Relaxed structures: WSi2

In WSi2, every Si atom was replaced by Al, Ge or As. Each began in the structure of WSi2, and the atoms and the lattice relaxed within its symmetry.

WSi2 (P6222), relaxed in revTPSS (VASP):
{"group": "P6_222", "cell": {"a": 4.563, "c": 6.594}, "sites": [["Si", "6j", 0.1637, 0.3273, 0.5], ["W", "3d", 0, 0.5, "1/6"]]}

WAl2 (P6222), unstable to distortion according to a learned potential, relaxed in r2SCAN (our DFT code):
{"group": "P6_222", "cell": {"a": 4.834, "c": 6.756}, "sites": [["Al", "6j", 0.1685, 0.337, 0.5], ["W", "3d", 0, 0.5, "1/6"]]}

WAl2 (P6222), unstable to distortion according to a learned potential, relaxed in PBEsol (our DFT code):
{"group": "P6_222", "cell": {"a": 4.825, "c": 6.751}, "sites": [["Al", "6j", 0.1688, 0.3376, 0.5], ["W", "3d", 0, 0.5, "1/6"]]}

WAl2 (P6222), unstable to distortion according to a learned potential, relaxed in LDA (GPAW):
{"group": "P6_222", "cell": {"a": 4.791, "c": 6.703}, "sites": [["Al", "6j", 0.1689, 0.3378, 0.5], ["W", "3d", 0, 0.5, "1/6"]]}

WAl2 (P6222), unstable to distortion according to a learned potential, relaxed in revTPSS (VASP):
{"group": "P6_222", "cell": {"a": 4.816, "c": 6.746}, "sites": [["Al", "6j", 0.1687, 0.3373, 0.5], ["W", "3d", 0, 0.5, "1/6"]]}

WGe2 (P6222), relaxed in revTPSS (VASP):
{"group": "P6_222", "cell": {"a": 4.775, "c": 6.774}, "sites": [["Ge", "6j", 0.1662, 0.3325, 0.5], ["W", "3d", 0, 0.5, "1/6"]]}

WAs2 (P6222), unstable to distortion according to a learned potential, relaxed in PBEsol (our DFT code):
{"group": "P6_222", "cell": {"a": 4.695, "c": 7.505}, "sites": [["As", "6j", 0.1684, 0.3367, 0.5], ["W", "3d", 0, 0.5, "1/6"]]}

WAs2 (P6222), unstable to distortion according to a learned potential, relaxed in LDA (GPAW):
{"group": "P6_222", "cell": {"a": 4.67, "c": 7.459}, "sites": [["As", "6j", 0.1684, 0.3367, 0.5], ["W", "3d", 0, 0.5, "1/6"]]}

WAs2 (P6222), unstable to distortion according to a learned potential, relaxed in revTPSS (VASP):
{"group": "P6_222", "cell": {"a": 4.692, "c": 7.464}, "sites": [["As", "6j", 0.1683, 0.3367, 0.5], ["W", "3d", 0, 0.5, "1/6"]]}

WAl2 (P6222), held on the lattice of WSi2, relaxed in r2SCAN (our DFT code):
{"group": "P6_222", "cell": {"a": 4.579, "c": 6.61}, "sites": [["Al", "6j", 0.1671, 0.3343, 0.5], ["W", "3d", 0, 0.5, "1/6"]]}

WAl2 (P6222), held on the lattice of WSi2, relaxed in PBEsol (our DFT code):
{"group": "P6_222", "cell": {"a": 4.576, "c": 6.603}, "sites": [["Al", "6j", 0.1674, 0.3347, 0.5], ["W", "3d", 0, 0.5, "1/6"]]}

WAl2 (P6222), held on the lattice of WSi2, relaxed in LDA (GPAW):
{"group": "P6_222", "cell": {"a": 4.555, "c": 6.569}, "sites": [["Al", "6j", 0.1674, 0.3349, 0.5], ["W", "3d", 0, 0.5, "1/6"]]}

WAl2 (P6222), held on the lattice of WSi2, relaxed in revTPSS (VASP):
{"group": "P6_222", "cell": {"a": 4.564, "c": 6.593}, "sites": [["Al", "6j", 0.1673, 0.3346, 0.5], ["W", "3d", 0, 0.5, "1/6"]]}
